Relaxed structures: HgZn7S8

One point defect at a time was put into HgZn7S8: S vacancy (site 1 of 8); Hg-on-Zn antisite (site 1 of 7); Zn vacancy (site 4 of 7). The perfect cell has 32 atoms. Its lattice was held, and the atoms relaxed.

A neutral S vacancy (site 1 of 8) in HgZn7S8 (Cm), 32-atom cell, relaxed in r2SCAN:
31
Lattice="0 7.6796 0 1.7055 -3.8398 -6.4548 -13.1096 -1.9199 -0.0101" pbc="T T T"
Zn -1.591 1.928 -6.294
Zn -4.968 0.039 -5.853
Zn -4.945 -3.883 -5.829
Zn -1.951 -1.923 -5.633
S -11.221 -3.83 -5.491
S -11.07 0.008 -5.3
S -1.178 0.07 -4.887
S -1.172 3.773 -4.881
Hg -8.837 -3.829 -4.73
Hg -8.662 -0.009 -4.562
Zn 1.113 -0.014 -4.361
Zn 1.119 3.871 -4.361
S -4.672 0.044 -3.482
S -4.618 3.781 -3.471
S -7.978 -1.985 -3.17
S -8.043 1.984 -3.156
Zn -2.338 0.312 -2.818
Zn -2.278 3.41 -2.777
Zn -5.683 -1.942 -2.643
Zn -5.781 1.933 -2.641
S -11.786 -1.871 -2.039
S -11.786 1.909 -2.034
S -1.993 5.764 -1.769
Zn -0.172 1.946 -1.494
Zn -9.469 -1.904 -1.389
Zn -9.489 1.914 -1.353
Zn 0.277 5.781 -1.192
S -5.587 5.757 -0.299
S -8.867 -0.006 -0.175
S -5.652 1.918 -0.249
S -8.9 3.853 -0.171

A neutral S vacancy (site 1 of 8) in HgZn7S8 (Cm), 32-atom cell, relaxed in PBEsol:
31
Lattice="0 7.6334 0 1.694 -3.8167 -6.4129 -13.0143 -1.9083 -0.0082" pbc="T T T"
Zn -1.576 1.913 -6.249
Zn -4.904 -3.859 -5.788
Zn -4.929 0.038 -5.81
Zn -1.923 -1.911 -5.613
S -11.131 -3.809 -5.458
S -10.981 0.006 -5.261
S -1.165 0.073 -4.85
S -1.157 3.745 -4.846
Hg -8.762 -3.806 -4.703
Hg -8.588 -0.009 -4.531
Zn 1.113 -0.018 -4.332
Zn 1.12 3.847 -4.329
S -4.633 0.046 -3.456
S -4.585 3.761 -3.447
S -7.926 -1.976 -3.15
S -7.994 1.975 -3.138
Zn -2.314 0.319 -2.791
Zn -2.264 3.413 -2.761
Zn -5.643 -1.927 -2.626
Zn -5.743 1.922 -2.624
S -11.708 -1.86 -2.02
S -11.711 1.887 -2.013
S -1.982 5.725 -1.762
Zn -0.187 1.925 -1.484
Zn -9.412 -1.892 -1.378
Zn -9.431 1.902 -1.342
Zn 0.275 5.741 -1.181
S -5.616 1.908 -0.251
S -5.548 5.722 -0.296
S -8.802 -0.006 -0.176
S -8.837 3.831 -0.171

A neutral Hg-on-Zn antisite (site 1 of 7) in HgZn7S8 (Cm), 32-atom cell, relaxed in r2SCAN:
32
Lattice="0 7.6796 0 1.7055 -3.8398 -6.4548 -13.1096 -1.9199 -0.0101" pbc="T T T"
Zn -1.624 1.921 -6.175
Zn -1.67 -1.922 -6.143
Zn -4.962 -3.845 -5.935
Zn -4.936 0.005 -5.92
S -11.135 0 -5.246
S -11.087 -3.84 -5.128
S -1.2 0.002 -4.889
S -1.201 3.837 -4.886
Hg -8.651 -3.845 -4.592
Hg -8.723 0.005 -4.625
Zn 1.052 -0.006 -4.287
Zn 1.051 3.845 -4.285
S -4.786 -0.011 -3.581
S -4.803 3.85 -3.59
S -8.012 -1.902 -3.143
S -7.991 1.901 -3.14
Zn -2.547 -0.027 -2.976
Zn -2.561 3.866 -2.982
Zn -5.766 -1.917 -2.648
Zn -5.735 1.916 -2.646
S -11.671 -2.038 -2.005
S -11.659 2.04 -2.006
S -2.226 1.922 -1.729
S -2.027 5.756 -1.691
Zn -9.424 -1.939 -1.348
Zn -9.409 1.939 -1.346
Hg 0.22 1.926 -1.188
Zn 0.248 5.758 -1.125
S -5.618 1.917 -0.307
S -5.587 5.762 -0.314
S -8.899 -0.003 -0.179
S -8.868 3.843 -0.147

A neutral Hg-on-Zn antisite (site 1 of 7) in HgZn7S8 (Cm), 32-atom cell, relaxed in PBEsol:
32
Lattice="0 7.6334 0 1.694 -3.8167 -6.4129 -13.0143 -1.9083 -0.0082" pbc="T T T"
Zn -1.653 -1.91 -6.104
Zn -1.61 1.91 -6.135
Zn -4.927 -3.822 -5.898
Zn -4.899 0.005 -5.883
S -11.047 0.001 -5.209
S -10.996 -3.817 -5.09
S -1.189 0.002 -4.86
S -1.191 3.814 -4.857
Hg -8.577 -3.822 -4.551
Hg -8.65 0.006 -4.596
Zn 1.048 -0.004 -4.26
Zn 1.047 3.82 -4.258
S -4.752 -0.011 -3.559
S -4.77 3.827 -3.568
S -7.958 -1.886 -3.122
S -7.936 1.885 -3.118
Zn -2.525 -0.026 -2.958
Zn -2.54 3.842 -2.964
Zn -5.722 -1.905 -2.63
Zn -5.691 1.904 -2.628
S -11.593 -2.024 -1.99
S -11.581 2.026 -1.99
S -2.205 1.911 -1.719
S -2.015 5.722 -1.681
Zn -9.365 -1.926 -1.337
Zn -9.349 1.926 -1.336
Hg 0.221 1.914 -1.17
Zn 0.243 5.723 -1.116
S -5.578 1.905 -0.305
S -5.548 5.728 -0.311
S -8.84 -0.003 -0.175
S -8.807 3.82 -0.148

A neutral Zn vacancy (site 4 of 7) in HgZn7S8 (Cm), 32-atom cell, relaxed in r2SCAN:
31
Lattice="0 7.6796 0 1.7055 -3.8398 -6.4548 -13.1096 -1.9199 -0.0101" pbc="T T T"
Zn -1.59 -1.961 -6.192
Zn -1.592 1.964 -6.193
Zn -4.919 -3.839 -5.877
Zn -4.89 0 -5.925
S -11.124 -3.845 -5.228
S -11.117 0.005 -5.226
S -1.217 0.002 -4.91
S -1.234 3.841 -4.881
Hg -8.706 -3.844 -4.627
Hg -8.697 0.004 -4.622
Zn 1.021 0.001 -4.282
Zn 0.972 3.839 -4.283
S -4.772 0.001 -3.576
S -4.731 3.839 -3.588
S -8.015 -1.923 -3.142
S -8.02 1.922 -3.134
Zn -2.498 0.001 -2.924
Zn -5.7 -1.972 -2.682
Zn -5.701 1.973 -2.679
S -11.763 -1.921 -1.953
S -11.779 1.919 -1.947
S -2.036 1.911 -1.691
S -2.034 5.77 -1.691
Zn -9.479 -1.922 -1.358
Zn -9.499 1.921 -1.355
Zn 0.186 1.909 -1.129
Zn 0.188 5.769 -1.127
S -5.586 1.913 -0.333
S -5.587 5.767 -0.334
S -8.891 0 -0.178
S -8.878 3.838 -0.172

A neutral Zn vacancy (site 4 of 7) in HgZn7S8 (Cm), 32-atom cell, relaxed in PBEsol:
31
Lattice="0 7.6334 0 1.694 -3.8167 -6.4129 -13.0143 -1.9083 -0.0082" pbc="T T T"
Zn -1.569 -1.955 -6.153
Zn -1.572 1.957 -6.153
Zn -4.852 0 -5.885
Zn -4.883 -3.816 -5.832
S -11.043 -3.824 -5.195
S -11.032 0.006 -5.191
S -1.212 0.001 -4.879
S -1.243 3.817 -4.827
Hg -8.643 -3.82 -4.596
Hg -8.627 0.004 -4.587
Zn 1.015 0.001 -4.256
Zn 0.961 3.814 -4.257
S -4.737 0.001 -3.55
S -4.657 3.816 -3.554
S -7.956 -1.914 -3.123
S -7.961 1.914 -3.115
Zn -2.475 0.001 -2.896
Zn -5.655 -1.966 -2.666
Zn -5.656 1.966 -2.663
S -11.683 -1.91 -1.939
S -11.697 1.907 -1.933
S -2.031 1.921 -1.696
S -2.028 5.715 -1.694
Zn -9.417 -1.91 -1.347
Zn -9.434 1.91 -1.344
Zn 0.179 1.897 -1.125
Zn 0.182 5.733 -1.121
S -5.545 1.9 -0.329
S -5.546 5.734 -0.331
S -8.825 0.001 -0.172
S -8.813 3.815 -0.169
